Relaxed structures: YLuSi2O7

In YLuSi2O7, every Y atom was replaced by Sc, In or La. Each began in the structure of YLuSi2O7, and the atoms and the lattice relaxed within its symmetry.

LaLuSi2O7 (C2), held on the lattice of YLuSi2O7, relaxed in r2SCAN:
{"group": "C2", "cell": {"a": 6.824, "b": 8.901, "c": 4.728, "beta": 101.89}, "sites": [["La", "2a", 0, 0.7132, 0], ["Lu", "2a", 0, 0.3122, 0], ["O", "2b", 0, 0.9513, 0.5], ["O", "4c", 0.1268, 0.5043, 0.2747], ["O", "4c", 0.209, 0.1522, 0.241], ["O", "4c", 0.2332, 0.3572, 0.7673], ["Si", "4c", 0.2171, 0.9979, 0.4228]]}
